Relaxed structures: Ge3N4

In Ge3N4, one Ge atom in 12 was replaced by B, Al or Sb. All runs used one cell of 28 atoms, in which the atoms and the lattice relaxed.

B substituting for Ge in Ge3N4 (P63/m), 1 in 12, spin-polarized, relaxed in PBE (VASP):
28
Lattice="0 0 6.1281 8.049 0.0008 0 -4.0238 6.9348 0" pbc="T T T"
Ge 5.459 1.202 0.77
Ge 2.312 1.525 0.818
N -1.126 2.32 0.758
N 4.006 2.335 0.79
Ge 4.332 4.186 0.811
N 2.583 4.839 0.795
N -1.444 6.615 0.936
N 5.562 0.218 2.298
N 1.41 2.171 2.298
Ge -0.311 2.903 2.298
N -0.168 4.762 2.298
N 5.283 4.758 2.298
Ge 1.619 5.322 2.298
B -1.469 5.716 2.298
N -1.444 6.615 3.66
Ge 5.459 1.202 3.826
Ge 2.312 1.525 3.778
N -1.126 2.32 3.838
N 4.006 2.335 3.806
Ge 4.332 4.186 3.785
N 2.583 4.839 3.802
N 5.453 0.194 5.362
N 1.438 1.928 5.362
Ge -0.218 2.761 5.362
N 0.049 4.588 5.362
N 5.127 4.683 5.362
Ge 1.748 5.304 5.362
Ge -1.411 5.749 5.362

Sb substituting for Ge in Ge3N4 (P63/m), 1 in 12, relaxed in PBE (VASP):
28
Lattice="0 0 6.3236 8.1394 -0.0484 0 -4.1115 7.176 0" pbc="T T T"
N -1.74 7.046 0.639
Ge 2.311 1.72 0.745
Ge 5.519 1.178 0.785
N -1.113 2.338 0.792
N 4.055 2.33 0.783
Ge 4.312 4.167 0.778
N 2.651 5.032 0.77
N 5.488 0.135 2.371
N 1.47 2.093 2.371
Ge -0.237 2.827 2.371
N 0.126 4.64 2.371
N 5.154 4.646 2.371
Ge 1.793 5.452 2.371
Sb -1.407 6.013 2.371
Ge 5.519 1.178 3.958
Ge 2.311 1.72 3.997
N -1.113 2.338 3.951
N 4.055 2.33 3.959
Ge 4.312 4.167 3.965
N 2.651 5.032 3.973
N -1.74 7.046 4.103
N 5.544 0.162 5.533
N 1.462 2.37 5.533
Ge -0.312 2.965 5.533
N 5.217 4.623 5.533
N -0.056 4.822 5.533
Ge 1.704 5.477 5.533
Ge -1.55 5.939 5.533
